Relaxed structures from a DFT study of Ga on Ti's site in PbTiO3 (P4mm)

They can include metastable forms and reference structures, such as a clean host or a free molecule. Learned potentials proposed many of the starting structures, and made any amorphous part.

A periodic cell (GaO36Pb12Ti11, charge -1), relaxed in DD-RSH-CAM:
60
Lattice="7.6846 -3.8423 4.4826 3.8423 7.6846 -4.4826 -3.8423 7.6846 4.4826" pbc="T T T"
Pb 3.881 7.726 -4.309
O 3.843 5.76 -2.814
Ti 5.776 5.766 -2.349
O 1.926 1.92 -0.698
O 1.92 5.749 -0.657
O 5.776 5.784 -0.642
O 1.948 9.607 -0.646
Pb 0.014 7.673 0.149
Pb 3.898 7.74 0.13
Pb 7.628 7.738 0.13
Pb 0.017 11.542 0.143
Pb 3.897 11.471 0.126
Pb 0.034 3.802 0.179
Pb 3.797 3.811 0.184
Pb 7.685 3.851 0.157
O 0.001 9.604 1.647
O 1.92 -0.008 1.679
O 5.763 0.001 1.678
O -0.009 1.92 1.675
O 3.846 1.921 1.684
O 7.683 1.917 1.664
O 5.767 3.841 1.681
O 9.602 3.841 1.671
O 1.919 3.852 1.679
O 0.005 5.764 1.673
O 3.849 5.761 1.687
O 7.681 5.76 1.679
O 1.917 7.687 1.675
O 5.762 7.672 1.7
O 3.829 9.605 1.7
O 1.916 11.523 1.678
Ti 5.747 1.92 2.135
Ti 9.605 1.919 2.122
Ti 1.933 5.759 2.139
Ti 5.766 5.754 2.15
Ti 9.612 5.773 2.13
Ti 1.91 9.606 2.135
Ti 5.763 9.606 2.121
Ga 1.917 1.92 2.23
O 5.772 -1.917 3.848
O 5.749 1.923 3.84
O 1.929 5.743 3.843
O -1.91 5.773 3.845
O 1.912 9.606 3.843
O 5.756 9.598 3.83
O 5.773 5.76 3.856
O 1.919 1.923 4.054
Pb 3.772 3.775 4.598
Pb 3.828 7.691 4.623
Pb -0.046 7.717 4.664
O 5.769 3.831 6.139
O 3.833 5.766 6.141
O 5.763 7.687 6.123
O 5.765 0.007 6.17
O 3.85 1.919 6.182
O 1.917 3.85 6.182
O 0.007 5.763 6.172
Ti 5.773 1.921 6.62
Ti 1.921 5.772 6.623
Ti 5.751 5.751 6.565

A periodic cell (GaO36Pb12Ti11, net moment 1 μB), relaxed in DD-RSH-CAM:
60
Lattice="7.6846 -3.8423 4.4826 3.8423 7.6846 -4.4826 -3.8423 7.6846 4.4826" pbc="T T T"
Pb 3.87 7.707 -4.322
O 3.865 5.737 -2.816
Ti 5.768 5.778 -2.354
O 1.94 1.924 -0.68
O 1.933 5.769 -0.671
O 5.794 5.761 -0.652
O 2.012 9.629 -0.66
Pb 0.024 3.839 0.111
Pb 0.002 7.659 0.143
Pb 0.039 11.525 0.133
Pb 3.813 3.826 0.159
Pb 7.672 3.848 0.153
Pb 3.836 7.68 0.169
Pb 7.693 7.658 0.192
Pb 3.923 11.445 0.257
O -0.013 1.931 1.596
O 1.908 3.867 1.61
O 1.97 11.509 1.632
O 1.922 0.001 1.686
O 5.745 0 1.69
O 3.828 1.94 1.696
O 7.678 1.913 1.672
O 5.775 3.849 1.694
O 9.612 3.843 1.668
O 0 5.767 1.65
O 3.842 5.758 1.707
O 7.686 5.78 1.671
O 1.922 7.678 1.693
O 5.761 7.683 1.704
O 0.016 9.61 1.663
O 3.843 9.591 1.73
Ti 5.73 1.931 2.149
Ti 9.607 1.92 2.105
Ga 1.893 1.955 2.099
Ti 9.643 5.766 2.117
Ti 1.915 5.731 2.151
Ti 5.754 5.753 2.163
Ti 1.911 9.585 2.155
Ti 5.779 9.587 2.187
O -1.872 5.732 3.837
O 5.725 -1.881 3.854
O 5.749 1.943 3.853
O 1.888 5.676 3.855
O 5.763 5.747 3.868
O 1.901 9.611 3.861
O 5.769 9.569 3.893
O 1.73 2.104 3.971
Pb 3.826 3.834 4.644
Pb 3.84 7.706 4.643
Pb -0.031 7.706 4.652
O 5.745 0.005 6.123
O 0.007 5.721 6.113
O 5.759 7.681 6.134
O 3.836 1.919 6.19
O 1.908 3.835 6.223
O 5.773 3.838 6.152
O 3.829 5.757 6.168
Ti 5.783 1.916 6.617
Ti 1.921 5.783 6.63
Ti 5.77 5.763 6.583
